Relaxed structures: In4Te2SeS

In a sheet of In4Te2SeS, a fraction x of the In atoms was replaced by Ga. Every composition used one cell of 8 atoms with 4 of these sites, and the atoms and the in-plane lattice relaxed.

A sheet of In4Te2SeS, relaxed in PBE:
8
Lattice="4.2024 0 0 0 7.2331 0 0 0 18.7411" pbc="T T F"
Te 2.101 3.898 6.483
S 0 0.276 6.898
In 0 2.619 7.946
In 2.101 6.379 7.947
In 0 2.655 10.765
In 2.101 6.367 10.777
Se 0 0.285 12.012
Te 2.101 3.904 12.236

A sheet of In3GaTe2SeS, relaxed in PBE:
8
Lattice="4.1429 0 0 0 7.1233 0 0 0 18.6201" pbc="T T F"
Te 2.071 3.736 6.609
S 0 0.382 6.863
Ga 0 2.524 7.886
In 2.071 6.329 7.936
In 0 2.596 10.549
In 2.071 6.292 10.748
Se 0 0.326 11.974
Te 2.071 3.798 12.087

A sheet of In2Ga2Te2SeS, relaxed in PBE:
8
Lattice="4.0641 0 0 0 7.0057 0 0 0 18.466" pbc="T T F"
Te 2.032 3.706 6.516
S 0 0.335 6.872
Ga 0 2.499 7.802
In 2.032 6.191 8.006
In 0 2.588 10.444
Ga 2.032 6.162 10.667
Se 0 0.231 11.738
Te 2.032 3.843 11.986

A sheet of InGa3Te2SeS, relaxed in PBE:
8
Lattice="3.9922 0 0 0 6.8972 0 0 0 18.3119" pbc="T T F"
Te 1.996 3.828 6.389
S 0 0.175 6.938
In 0 2.537 7.92
Ga 1.996 6.053 7.882
Ga 1.996 6.053 10.383
Ga 0 2.526 10.54
Se 0 0.235 11.529
Te 1.996 3.752 11.829

A sheet of Ga4Te2SeS, relaxed in PBE:
8
Lattice="3.9446 0 0 0 6.78 0 0 0 18.1578" pbc="T T F"
Te 1.972 3.65 6.506
S 0 0.263 6.872
Ga 0 2.431 7.841
Ga 1.972 6 7.845
Ga 0 2.474 10.302
Ga 1.972 5.984 10.32
Se 0 0.271 11.458
Te 1.972 3.658 11.646
